Relaxed structures: Ga2S2Te

Superlattices of Ga2S2Te and Al2S2Te were built with (001) interfaces. Each has n planes of Ga and then n of Al, and n was varied. Each stands free: its atoms and lattice relaxed, so the two kinds of layer share one in-plane lattice. The two pure crystals are given unstrained, in the same structure.

Ga2S2Te (I41md), relaxed in LDA (GPAW):
{"group": "I4_1md", "cell": {"a": 6.981, "c": 10.0}, "sites": [["Ga", "8b", 0, 0.2234, 0.7496], ["S", "8b", 0, 0.2531, 0.9774], ["Te", "4a", 0, 0, 0.3345]]}

Ga2S2Te (I41md), relaxed in r2SCAN+rVV10 (VASP):
{"group": "I4_1md", "cell": {"a": 7.072, "c": 10.106}, "sites": [["Ga", "8b", 0, 0.2225, 0.7502], ["S", "8b", 0, 0.2575, 0.9752], ["Te", "4a", 0, 0, 0.3376]]}

Ga2S2Te (I41md), relaxed in AM05 (SIESTA):
{"group": "I4_1md", "cell": {"a": 7.11, "c": 10.175}, "sites": [["Ga", "8b", 0, 0.2227, 0.7498], ["S", "8b", 0, 0.2568, 0.9757], ["Te", "4a", 0, 0, 0.3372]]}

AlGaS2Te (Imm2), 1 + 1 superlattice, relaxed in HSE06 (VASP) (doubtful: two programs disagree under PBEsol):
{"group": "Imm2", "cell": {"a": 7.109, "b": 7.142, "c": 10.22}, "sites": [["Al", "4c", 0.2162, 0, 0.9976], ["Ga", "4d", 0, 0.2767, 0.2521], ["S", "4c", 0.2396, 0.5, 0.2777], ["S", "4d", 0, 0.2373, 0.0276], ["Te", "2a", 0, 0, 0.4107], ["Te", "2b", 0, 0.5, 0.6523]]}

AlGaS2Te (Imm2), 1 + 1 superlattice, relaxed in PBEsol (VASP) (doubtful: two programs disagree under PBEsol):
{"group": "Imm2", "cell": {"a": 7.04, "b": 7.048, "c": 10.067}, "sites": [["Al", "4c", 0.2169, 0.5, 0.9978], ["Ga", "4d", 0, 0.2239, 0.2521], ["S", "4c", 0.244, 0, 0.274], ["S", "4d", 0, 0.2571, 0.0245], ["Te", "2a", 0, 0, 0.6594], ["Te", "2b", 0, 0.5, 0.417]]}

AlGaS2Te (Imm2), 1 + 1 superlattice, relaxed in r2SCAN (VASP) (doubtful: two programs disagree under PBEsol):
{"group": "Imm2", "cell": {"a": 7.106, "b": 7.13, "c": 10.194}, "sites": [["Al", "4c", 0.2158, 0, 0.9977], ["Ga", "4d", 0, 0.277, 0.2521], ["S", "4c", 0.2405, 0.5, 0.2772], ["S", "4d", 0, 0.2384, 0.0271], ["Te", "2a", 0, 0, 0.4117], ["Te", "2b", 0, 0.5, 0.6534]]}

AlGaS2Te (Imm2), 1 + 1 superlattice, relaxed in LDA (GPAW):
{"group": "Imm2", "cell": {"a": 6.965, "b": 6.965, "c": 9.956}, "sites": [["Al", "4c", 0.217, 0, 0.9975], ["Ga", "4d", 0, 0.2748, 0.253], ["S", "4c", 0.2472, 0.5, 0.2728], ["S", "4d", 0, 0.2449, 0.0229], ["Te", "2a", 0, 0, 0.4202], ["Te", "2b", 0, 0.5, 0.6608]]}

AlGaS2Te (Imm2), 1 + 1 superlattice, relaxed in r2SCAN+rVV10 (VASP):
{"group": "Imm2", "cell": {"a": 7.057, "b": 7.075, "c": 10.099}, "sites": [["Al", "4c", 0.2161, 0.5, 0.9976], ["Ga", "4d", 0, 0.2235, 0.2521], ["S", "4c", 0.2427, 0, 0.2754], ["S", "4d", 0, 0.2592, 0.0255], ["Te", "2a", 0, 0, 0.6569], ["Te", "2b", 0, 0.5, 0.415]]}

AlGaS2Te (Imm2), 1 + 1 superlattice, relaxed in AM05 (SIESTA):
{"group": "Imm2", "cell": {"a": 7.077, "b": 7.093, "c": 10.143}, "sites": [["Al", "4c", 0.2179, 0, 0.9979], ["Ga", "4d", 0, 0.2757, 0.2525], ["S", "4c", 0.2441, 0.5, 0.2742], ["S", "4d", 0, 0.2424, 0.0247], ["Te", "2a", 0, 0, 0.4169], ["Te", "2b", 0, 0.5, 0.6578]]}

AlGaS2Te (Pmm2), 2 + 2 superlattice, relaxed in PBEsol (VASP):
{"group": "Pmm2", "cell": {"a": 7.045, "b": 7.046, "c": 10.068}, "sites": [["Al", "2f", 0.282, 0.5, 0.4987], ["Al", "2g", 0, 0.2824, 0.2482], ["Ga", "2e", 0.2228, 0, 0.0011], ["Ga", "2h", 0.5, 0.2232, 0.7516], ["S", "2e", 0.2564, 0, 0.7747], ["S", "2f", 0.2429, 0.5, 0.274], ["S", "2g", 0, 0.2442, 0.0245], ["S", "2h", 0.5, 0.2576, 0.5241], ["Te", "1a", 0, 0, 0.4101], ["Te", "1b", 0, 0.5, 0.6606], ["Te", "1c", 0.5, 0, 0.1655], ["Te", "1d", 0.5, 0.5, 0.9161]]}

AlGaS2Te (Pmm2), 2 + 2 superlattice, relaxed in r2SCAN (VASP):
{"group": "Pmm2", "cell": {"a": 7.117, "b": 7.12, "c": 10.193}, "sites": [["Al", "2f", 0.2833, 0.5, 0.4986], ["Al", "2g", 0, 0.2836, 0.2479], ["Ga", "2e", 0.2221, 0, 0.0011], ["Ga", "2h", 0.5, 0.2224, 0.7519], ["S", "2e", 0.2597, 0, 0.7772], ["S", "2f", 0.2385, 0.5, 0.2772], ["S", "2g", 0, 0.2408, 0.0275], ["S", "2h", 0.5, 0.2619, 0.5269], ["Te", "1a", 0, 0, 0.4035], ["Te", "1b", 0, 0.5, 0.6544], ["Te", "1c", 0.5, 0, 0.1605], ["Te", "1d", 0.5, 0.5, 0.9114]]}

Al2S2Te (I41md), relaxed in AM05 (SIESTA):
{"group": "I4_1md", "cell": {"a": 7.06, "c": 10.118}, "sites": [["Al", "8b", 0, 0.2195, 0.75], ["S", "8b", 0, 0.2568, 0.9751], ["Te", "4a", 0, 0, 0.3382]]}
